Crystal record: ZrAuCu (I4mm)

The starting structure is a calculated one from the Open Quantum Materials Database.

Method
PBEsol: plane-wave DFT (our DFT code), gave the structure
SevenNet-0: machine-learned potential, relaxed for itself

Computing times, on virtual CPUs of a shared AMD EPYC server
Method | k-points | One run
PBEsol (our DFT code) | 11×11×11 | 32 s on 1 CPU
r2SCAN (our DFT code) | 11×11×11 | 28 s on 1 CPU
MS-B86bl (VASP) | 11×11×11 | not given
HSE06 (our DFT code) | 10×10×10 | 51 s on 4 CPUs
SevenNet-0 | n/a | under 1 s on 1 CPU
One run is the wall time to compute the 3-atom cell from scratch, at fixed geometry with those k-points, plus any analysis of its bands, orbitals and charges, which differs between methods.

The plasma energy is the unscreened one, from the bands' slopes on the Fermi surface, which was sampled on a fine grid of its own, and not on the k-mesh. It is not the plasmon's energy, which is shifted by transitions between bands. Among metals that have been measured, Drude fits to optical data mostly come within 10% of such values for simple and noble metals. They are up to about 40% lower for transition metals and their compounds, and lower still for strongly correlated ones. The mean over directions is a root mean square. Spin-orbit coupling can matter with Au: in tests on metals with 5d elements, it lowered the plasma energy by 5% typically and 17% at most. The product ρλ of resistivity and mean free path follows from the Fermi surface alone, which was sampled on a fine grid of its own, and not on the k-mesh. It assumes one mean free path λ for all electrons, and gives neither ρ nor λ by itself. The smaller it is, the less resistivity a thin film's or wire's surfaces add. As a guide to real films it is rough: among metals that have been measured, fits to resistivity against thickness match it for some, and are larger for most, at times tenfold. The mean over directions is a harmonic one, and can be far from the value in any one direction: here the values in the basal plane and along c differ by a factor of up to 2.4. Spin-orbit coupling can matter with Au: in tests on W and Pt, it raised ρλ by 10 to 25%.

Structure
data_ZrAuCu
_symmetry_space_group_name_H-M 'I4mm'
_symmetry_Int_Tables_number 107
_cell_length_a 3.407
_cell_length_b 3.407
_cell_length_c 8.618
_cell_angle_alpha 90
_cell_angle_beta 90
_cell_angle_gamma 90
loop_
_atom_site_label
_atom_site_fract_x
_atom_site_fract_y
_atom_site_fract_z
Cu1 0 0 0.6695
Zr1 0 0 0.9999
Au1 0 0 0.3217

Stability
At 0 K, PBEsol finds an imaginary vibration in a supercell of 192 atoms, which may only come from too few k-points, though r2SCAN in our DFT code finds no imaginary vibration at the zone centre.

Properties
Property | PBEsol | SevenNet-0
Formation energy (eV/atom) | −0.395 | −0.356
Volume per atom (Å³) | 16.67 | 17.34
Drude plasma energy (mean over directions), in eV | 2.21 | n/a
Resistivity times mean free path, ρλ (mean over directions), in 10⁻¹⁶ Ω m² | 29.8 | n/a

It has no band gap in PBEsol, and the states at the Fermi level are mainly Zr d. It has none in HSE06 either.